Relaxed structures: AlN

A uniaxial stress strained AlN along [11-20]. Positive strain is tensile. The atoms and the rest of the lattice relaxed, so that the only stress is the imposed one.

AlN (P63mc), -0.75% uniaxial strain along [11-20], relaxed in PBE (VASP):
{"group": "Cmc2_1", "cell": {"a": 3.105, "b": 5.431, "c": 5.024}, "sites": [["Al", "4a", 0, 0.3336, 0.5004], ["N", "4a", 0, 0.3343, 0.1196]]}

AlN (P63mc), -2.25% uniaxial strain along [11-20], relaxed in PBE (VASP):
{"group": "Cmc2_1", "cell": {"a": 3.058, "b": 5.453, "c": 5.037}, "sites": [["Al", "4a", 0, 0.3342, 0.4997], ["N", "4a", 0, 0.336, 0.1203]]}

AlN (P63mc), -2.25% uniaxial strain along [11-20], other dimensions held, relaxed in PBE (VASP):
{"group": "Cmc2_1", "cell": {"a": 3.058, "b": 5.419, "c": 5.017}, "sites": [["Al", "4a", 0, 0.334, 0.4998], ["N", "4a", 0, 0.3355, 0.1202]]}
